Relaxed structures: Si

In pure Si, a fraction x of the Si atoms was replaced by Sn. Every composition used one cell of 12 atoms, and the atoms and the lattice relaxed.

Si (P43212), relaxed in optB88-vdW (VASP):
{"group": "P4_32_12", "cell": {"a": 5.707, "c": 6.845}, "sites": [["Si", "4a", 0.0808, 0.0808, 0], ["Si", "8b", 0.1267, 0.6664, 0.9897]]}

SnSi3 (P1), relaxed in HSE06 (VASP):
12
Lattice="5.9382 -0.0377 -0.0036 -0.0378 5.8968 0.0164 -0.0042 0.0196 7.1854" pbc="T T T"
Si 0.664 0.467 0
Sn 4.036 0.736 0.007
Si 0.99 2.237 1.582
Si 3.33 2.5 1.788
Si 3.782 4.792 1.881
Sn 5.144 1.928 3.563
Sn 1.908 5.12 3.636
Si 5.274 5.247 3.646
Si 4.878 3.759 5.443
Si 2.13 1.084 5.455
Si 2.489 3.417 5.524
Si 0.755 3.976 7.071

SnSi3 (P1), relaxed in PBEsol (GPAW):
12
Lattice="5.935 -0.0296 0.0001 -0.0298 5.8979 0.0129 0.0002 0.0157 7.0733" pbc="T T T"
Si 0.682 0.479 0.013
Si 0.996 2.239 1.618
Si 3.343 2.478 1.769
Si 3.822 4.772 1.777
Sn 1.917 5.108 3.509
Sn 5.146 1.918 3.583
Si 5.275 5.233 3.585
Si 2.1 1.107 5.3
Si 2.483 3.436 5.447
Si 4.864 3.788 5.429
Sn 4.044 0.765 7.006
Si 0.761 3.989 7.02

SnSi3 (P1), relaxed in r2SCAN (VASP):
12
Lattice="5.9716 -0.0397 -0.0043 -0.0398 5.9278 0.0166 -0.005 0.0199 7.2277" pbc="T T T"
Sn 4.059 0.73 0.025
Si 1.003 2.256 1.575
Si 3.344 2.523 1.797
Si 3.787 4.817 1.91
Sn 5.181 1.934 3.566
Sn 1.913 5.155 3.675
Si 5.304 5.275 3.666
Si 2.15 1.089 5.505
Si 4.901 3.77 5.46
Si 2.506 3.426 5.554
Si 0.754 3.998 7.095
Si 0.657 0.485 7.227

SnSi (P21), relaxed in HSE06 (VASP):
{"group": "P2_1", "cell": {"a": 6.152, "b": 7.562, "c": 6.224, "beta": 90.35}, "sites": [["Si", "2a", 0.0646, 0.4941, 0.8988], ["Si", "2a", 0.3211, 0.0131, 0.1405], ["Si", "2a", 0.3936, 0.2346, 0.4008], ["Sn", "2a", 0.1416, 0.5033, 0.3091], ["Sn", "2a", 0.1904, 0.7491, 0.6492], ["Sn", "2a", 0.3689, 0.2558, 0.826]]}

SnSi (P21), relaxed in PBEsol (GPAW):
{"group": "P2_1", "cell": {"a": 6.149, "b": 7.396, "c": 6.209, "beta": 90.27}, "sites": [["Si", "2a", 0.0667, 0.4922, 0.896], ["Si", "2a", 0.3185, 0.0022, 0.1426], ["Si", "2a", 0.3909, 0.2333, 0.3996], ["Sn", "2a", 0.1485, 0.5158, 0.3067], ["Sn", "2a", 0.193, 0.7615, 0.6552], ["Sn", "2a", 0.3689, 0.2449, 0.8247]]}

SnSi (P21), relaxed in r2SCAN (VASP):
{"group": "P2_1", "cell": {"a": 6.19, "b": 7.587, "c": 6.262, "beta": 90.4}, "sites": [["Si", "2a", 0.064, 0.4943, 0.8995], ["Si", "2a", 0.3197, 0.0147, 0.1394], ["Si", "2a", 0.3953, 0.2347, 0.4004], ["Sn", "2a", 0.1402, 0.5016, 0.308], ["Sn", "2a", 0.1903, 0.7475, 0.6468], ["Sn", "2a", 0.3703, 0.2573, 0.8244]]}

SnSi (P21), relaxed in optB88-vdW (VASP):
{"group": "P2_1", "cell": {"a": 6.252, "b": 7.57, "c": 6.327, "beta": 90.38}, "sites": [["Si", "2a", 0.0651, 0.4922, 0.8943], ["Si", "2a", 0.3176, 0.0069, 0.1421], ["Si", "2a", 0.3923, 0.2339, 0.396], ["Sn", "2a", 0.1456, 0.5119, 0.304], ["Sn", "2a", 0.1917, 0.7569, 0.6511], ["Sn", "2a", 0.3693, 0.2482, 0.8214]]}

Sn11Si (C2), relaxed in PBEsol (GPAW):
{"group": "C2", "cell": {"a": 9.476, "b": 9.396, "c": 7.617, "beta": 90.76}, "sites": [["Si", "2a", 0, 0.4077, 0], ["Sn", "2b", 0, 0.6028, 0.5], ["Sn", "4c", 0.0877, 0.7711, 0.2042], ["Sn", "4c", 0.0883, 0.2415, 0.2605], ["Sn", "4c", 0.1008, 0.0048, 0.7418], ["Sn", "4c", 0.2221, 0.5755, 0.9604], ["Sn", "4c", 0.2253, 0.4019, 0.5368]]}

Sn11Si (C2), relaxed in r2SCAN (VASP):
{"group": "C2", "cell": {"a": 9.558, "b": 9.496, "c": 7.936, "beta": 91.28}, "sites": [["Si", "2a", 0, 0.4105, 0], ["Sn", "2b", 0, 0.5918, 0.5], ["Sn", "4c", 0.0929, 0.0041, 0.7492], ["Sn", "4c", 0.093, 0.7698, 0.2335], ["Sn", "4c", 0.0964, 0.2379, 0.242], ["Sn", "4c", 0.2167, 0.5872, 0.9843], ["Sn", "4c", 0.2291, 0.3998, 0.5099]]}

Sn (P43212), relaxed in HSE06 (VASP) (doubtful: two programs disagree under PBEsol):
{"group": "P4_32_12", "cell": {"a": 6.803, "c": 7.957}, "sites": [["Sn", "4a", 0.0916, 0.0916, 0], ["Sn", "8b", 0.1332, 0.6728, 0.0138]]}

Sn (P43212), relaxed in PBEsol (GPAW) (doubtful: two programs disagree under PBEsol):
{"group": "P4_32_12", "cell": {"a": 6.779, "c": 7.642}, "sites": [["Sn", "4a", 0.0993, 0.0993, 0], ["Sn", "8b", 0.1401, 0.6803, 0.0399]]}
